Relaxed structures: W2S3Se

Biaxial strain was applied to W2S3Se in the (100) plane. Positive strain is tensile. Indices refer to the conventional cell of the ordered crystal (Cm). On the hexagonal axes of the simpler crystal in which S and Se aren't told apart, (100) is of the type {0001}. The atoms and the rest of the lattice relaxed, so that the only stress is the imposed one.

W2S3Se (Cm), relaxed in r2SCAN+D3(BJ) (VASP):
{"group": "Cm", "cell": {"a": 12.727, "b": 3.203, "c": 5.543, "beta": 98.22}, "sites": [["S", "2a", 0.1196, 0.5, 0.8726], ["S", "2a", 0.3728, 0, 0.7925], ["S", "2a", 0.3755, 0.5, "7/24"], ["Se", "2a", 0.1326, 0, 0.3767], ["W", "2a", 0.4967, 0, 0.5017], ["W", "2a", 0.4968, 0.5, 0.9961]]}

W2S3Se (Cm), -1.2% biaxial strain in the (100) plane, relaxed in r2SCAN+D3(BJ) (VASP):
{"group": "Cm", "cell": {"a": 12.803, "b": 3.165, "c": 5.476, "beta": 98.07}, "sites": [["S", "2a", 0.1198, 0.5, 0.8727], ["S", "2a", 0.3726, 0, 0.7924], ["S", "2a", 0.3751, 0.5, 0.2916], ["Se", "2a", 0.1329, 0, 0.3768], ["W", "2a", 0.4967, 0, 0.5014], ["W", "2a", 0.4968, 0.5, 0.9964]]}

W2S3Se (Cm), -1.2% biaxial strain in the (100) plane, relaxed in rev-vdW-DF2 (VASP):
{"group": "Cm", "cell": {"a": 12.817, "b": 3.167, "c": 5.48, "beta": 98.08}, "sites": [["S", "2a", 0.121, 0.5, 0.8731], ["S", "2a", 0.3714, 0, 0.792], ["S", "2a", 0.3738, 0.5, 0.291], ["Se", "2a", 0.1344, 0, 0.3774], ["W", "2a", 0.4966, 0, 0.5013], ["W", "2a", 0.4967, 0.5, 0.9965]]}

W2S3Se (Cm), +1.2% biaxial strain in the (100) plane, relaxed in r2SCAN+D3(BJ) (VASP):
{"group": "Cm", "cell": {"a": 12.651, "b": 3.241, "c": 5.609, "beta": 98.37}, "sites": [["S", "2a", 0.1194, 0.5, 0.8726], ["S", "2a", 0.373, 0, 0.7926], ["S", "2a", 0.3759, 0.5, 0.2917], ["Se", "2a", 0.1322, 0, 0.3766], ["W", "2a", 0.4967, 0, 0.5021], ["W", "2a", 0.4968, 0.5, 0.9957]]}

W2S3Se (Cm), +1.2% biaxial strain in the (100) plane, relaxed in rev-vdW-DF2 (VASP):
{"group": "Cm", "cell": {"a": 12.64, "b": 3.244, "c": 5.613, "beta": 98.39}, "sites": [["S", "2a", 0.1207, 0.5, 0.873], ["S", "2a", 0.3715, 0, 0.7922], ["S", "2a", 0.3744, 0.5, 0.2911], ["Se", "2a", 0.134, 0, 0.3772], ["W", "2a", 0.4966, 0, 0.502], ["W", "2a", 0.4967, 0.5, 0.9957]]}

W2S3Se (Cm), +2.4% biaxial strain in the (100) plane, relaxed in r2SCAN+D3(BJ) (VASP):
{"group": "Cm", "cell": {"a": 12.576, "b": 3.28, "c": 5.676, "beta": 98.52}, "sites": [["S", "2a", 0.1192, 0.5, 0.8725], ["S", "2a", 0.3731, 0, 0.7927], ["S", "2a", 0.3762, 0.5, 0.2918], ["Se", "2a", 0.132, 0, 0.3765], ["W", "2a", 0.4967, 0, 0.5024], ["W", "2a", 0.4967, 0.5, 0.9954]]}

W2S3Se (Cm), +2.4% biaxial strain in the (100) plane, relaxed in rev-vdW-DF2 (VASP):
{"group": "Cm", "cell": {"a": 12.555, "b": 3.282, "c": 5.679, "beta": 98.55}, "sites": [["S", "2a", 0.1206, 0.5, 0.873], ["S", "2a", 0.3716, 0, 0.7923], ["S", "2a", 0.3747, 0.5, 0.2912], ["Se", "2a", 0.1338, 0, 0.3771], ["W", "2a", 0.4965, 0, 0.5024], ["W", "2a", 0.4967, 0.5, 0.9953]]}

W2S3Se (Cm), +2.4% biaxial strain in the (100) plane, other dimensions held, relaxed in r2SCAN+D3(BJ) (VASP):
{"group": "Cm", "cell": {"a": 12.734, "b": 3.28, "c": 5.676, "beta": 98.41}, "sites": [["S", "2a", 0.1178, 0.5, 0.8721], ["S", "2a", 0.3746, 0, 0.793], ["S", "2a", 0.3776, 0.5, 0.2924], ["Se", "2a", 0.1305, 0, 0.376], ["W", "2a", 0.4967, 0, 0.5024], ["W", "2a", 0.4967, 0.5, 0.9954]]}

W2S3Se (Cm), +2.4% biaxial strain in the (100) plane, other dimensions held, relaxed in rev-vdW-DF2 (VASP):
{"group": "Cm", "cell": {"a": 12.733, "b": 3.282, "c": 5.679, "beta": 98.43}, "sites": [["S", "2a", 0.1189, 0.5, 0.8725], ["S", "2a", 0.3733, 0, 0.7927], ["S", "2a", 0.3763, 0.5, 0.2918], ["Se", "2a", 0.132, 0, 0.3765], ["W", "2a", 0.4966, 0, 0.5023], ["W", "2a", 0.4967, 0.5, 0.9954]]}
